Relaxed structures: AgCu4In

In AgCu4In, every Ag atom was replaced by Pd or Au. Each began in the structure of AgCu4In, and the atoms and the lattice relaxed within its symmetry.

AgCu4In (F-43m), relaxed in LDA (VASP):
{"group": "F-43m", "cell": {"a": 6.851}, "sites": [["Ag", "4a", 0, 0, 0], ["Cu", "16e", 0.1252, 0.1252, 0.6252], ["In", "4c", 0.25, 0.25, 0.25]]}

AgCu4In (F-43m), relaxed in BEEF-vdW (VASP):
{"group": "F-43m", "cell": {"a": 7.141}, "sites": [["Ag", "4a", 0, 0, 0], ["Cu", "16e", 0.1252, 0.1252, 0.6252], ["In", "4c", 0.25, 0.25, 0.25]]}

PdCu4In (F-43m), relaxed in LDA (VASP):
{"group": "F-43m", "cell": {"a": 6.767}, "sites": [["Cu", "16e", 0.1253, 0.1253, 0.6253], ["In", "4c", 0.25, 0.25, 0.25], ["Pd", "4a", 0, 0, 0]]}

PdCu4In (F-43m), relaxed in BEEF-vdW (VASP):
{"group": "F-43m", "cell": {"a": 7.025}, "sites": [["Cu", "16e", 0.1252, 0.1252, 0.6252], ["In", "4c", 0.25, 0.25, 0.25], ["Pd", "4a", 0, 0, 0]]}

AuCu4In (F-43m), relaxed in LDA (VASP):
{"group": "F-43m", "cell": {"a": 6.852}, "sites": [["Au", "4a", 0, 0, 0], ["Cu", "16e", 0.1251, 0.1251, 0.6251], ["In", "4c", 0.25, 0.25, 0.25]]}

AuCu4In (F-43m), relaxed in BEEF-vdW (VASP):
{"group": "F-43m", "cell": {"a": 7.129}, "sites": [["Au", "4a", 0, 0, 0], ["Cu", "16e", 0.1251, 0.1251, 0.6251], ["In", "4c", 0.25, 0.25, 0.25]]}
